Trigonal Rh2In3 from first principles

Rh2In3 was derived from Ir2In3 (P-3m1) by replacing Ir by Rh.

How was it computed?
r2SCAN: meta-GGA DFT, gave the structure
HSE06: hybrid DFT, relaxed for itself

Computing times, on virtual CPUs of a shared AMD EPYC server
Method | k-points | One run
r2SCAN | 9×9×6 | 42 s on 1 CPU
r2SCAN+SOC | 9×9×6 | 67 s on 1 CPU
HSE06 | 7×7×5 | 80 s on 2 CPUs
PBEsol+DMFT (w2dynamics) | 12×12×8 | not given
One run is the wall time to compute the 5-atom cell from scratch, at fixed geometry with those k-points, plus any analysis of its bands, orbitals and charges, which differs between methods. DMFT's k-points and times are for primitive cells, which can have fewer atoms, and one run covers its bands and all the iterations of its loop.

The plasma energy is the unscreened one, from the bands' slopes on the Fermi surface, which was sampled on a fine grid of its own, and not on the k-mesh. It is not the plasmon's energy, which is shifted by transitions between bands. Among metals that have been measured, Drude fits to optical data mostly come within 10% of such values for simple and noble metals. They are up to about 40% lower for transition metals and their compounds, and lower still for strongly correlated ones. The mean over directions is a root mean square. The resistivity is only the part that phonons cause in a perfect, ordered crystal, by the Boltzmann equation with harmonic phonons and no thermal expansion. In tests, half of 74 compounds measured 1.1 to 2 times r2SCAN's value, or 1.2 to 2.1 times PBEsol's, in part from their defects. A quarter measured more, carbides often several times as much, and a few about a third less than was computed. The mean over directions is the inverse of the mean conductivity, and is near a polycrystal's value. HSE06 tends to make a metal's bands too wide and its moments too large, so a GGA is often nearer to measurement.

Where are the atoms?
Trigonal, P-3m1 (No. 164), with a = 4.483 Å, c = 5.505 Å
In 1a (0, 0, 0), 2d (2/3, 1/3, 0.354)
Rh 2d (1/3, 2/3, 0.150)

What is known of its stability?
At 0 K, r2SCAN finds no imaginary vibration in a supercell of 90 atoms.

What does the calculation predict?
Formation energy (eV/atom): r2SCAN gives −0.460, HSE06 gives −0.543
Volume per atom (Å³): r2SCAN gives 19.17, HSE06 gives 19.07
Resistivity from phonons at 300 K (mean over directions), in μΩ cm: r2SCAN gives 15.1
Drude plasma energy (mean over directions), in eV: r2SCAN gives 5.58

It has no band gap in r2SCAN. It has none in HSE06 either. Dynamical mean-field theory (PBEsol+DMFT in w2dynamics; U = 4.5 eV and J = 0.67 eV on Rh d) describes the paramagnet at 600 K. Such results depend on U and J. The paramagnet is a Fermi liquid. It has a mass enhancement of 1.1 and no large unscreened d moment.